Computed properties of Zr3Si2O10 (C2/m)

This crystal was built from Zr3Ti2O10 (C2/m; itself made from ZrO2 by substitution) by replacing Ti by Nb, then replacing Nb by Si.

VASP relaxed the cell in PBEsol, with PBE PAW potentials (O, Si, Zr_sv), a 520 eV cutoff, Gaussian smearing of 0.1 eV. A copy was also relaxed with the machine-learned potential MACE-MPA-0 and r2SCAN (VASP).

Computing times, on virtual CPUs of a shared server
Method | k-points | One run
PBEsol (VASP) | 8×8×8 | 3.6 min on 8 CPUs
r2SCAN (VASP) | 8×8×8 | 5 min on 16 CPUs
MACE-MPA-0 | n/a | under 1 s on 1 CPU
One run is the wall time to compute the 15-atom cell from scratch, at fixed geometry with those k-points, plus any analysis of its bands, orbitals and charges, which differs between methods.

An atom moved by 0.9 Å as the cell relaxed, so its bonds may not be those that it was built with. The cell's proportions changed by 59% as it relaxed.

Property | PBEsol | MACE-MPA-0 | r2SCAN
Band gap (eV) | 2.69 | n/a | 3.15
Formation energy (eV/atom) | −3.053 | −3.060 | n/a
Volume per atom (Å³) | 11.63 | 12.20 | 11.71
Bulk modulus (GPa) | n/a | 77 | n/a
Harmonic-mean electron mass (m_e) | 1.365 | n/a | n/a

In PBEsol the gap is indirect; the valence edge is mainly O p; the conduction edge is mainly Zr d.

At 0 K, MACE-MPA-0 finds no imaginary vibration in a supercell of 60 atoms.

The crystal is monoclinic (C2/m). Its primitive cell in extended XYZ format, in Å:
15
Lattice="0 -3.4314 0 -7.7237 1.7157 -0.7628 -3.0523 1.7157 -6.8846" pbc="T T T"
O -9.371 1.716 -7.116
O -1.405 -1.716 -0.531
O -6.266 1.716 -7.054
O -4.761 0 -2.599
O -7.013 1.716 -2.676
O -8.611 1.716 -4.835
O -2.165 -1.716 -2.812
O -3.763 -1.716 -4.972
O -6.015 0 -5.049
O -4.51 -1.716 -0.594
Si -5.915 0 -6.701
Si -4.861 0 -0.946
Zr -9.556 0 -5.64
Zr -1.22 0 -2.007
Zr -5.388 1.716 -3.824